Relaxed structures: Li3Ag3Sn2

In Li3Ag3Sn2, a fraction x of the Li atoms was replaced by Cd. Every composition used one cell of 16 atoms with 6 of these sites, and the atoms and the lattice relaxed.

Li3Ag3Sn2 (Pmm2), relaxed in PBE (VASP):
{"group": "Pmm2", "cell": {"a": 4.716, "b": 6.09, "c": 5.132}, "sites": [["Ag", "1c", 0.5, 0, 0.6798], ["Ag", "2h", 0.5, 0.2555, 0.1655], ["Li", "1b", 0, 0.5, 0.3298], ["Li", "2g", 0, 0.2432, 0.8286], ["Sn", "1a", 0, 0, 0.3272], ["Sn", "1d", 0.5, 0.5, 0.6751]]}

Cd3Ag3Sn2 (Pmm2), relaxed in PBE (VASP):
{"group": "Pmm2", "cell": {"a": 4.788, "b": 6.075, "c": 6.088}, "sites": [["Ag", "1c", 0.5, 0, 0.7208], ["Ag", "2h", 0.5, 0.2408, 0.1586], ["Cd", "1b", 0, 0.5, 0.279], ["Cd", "2g", 0, 0.2495, 0.8501], ["Sn", "1a", 0, 0, 0.3684], ["Sn", "1d", 0.5, 0.5, 0.6144]]}
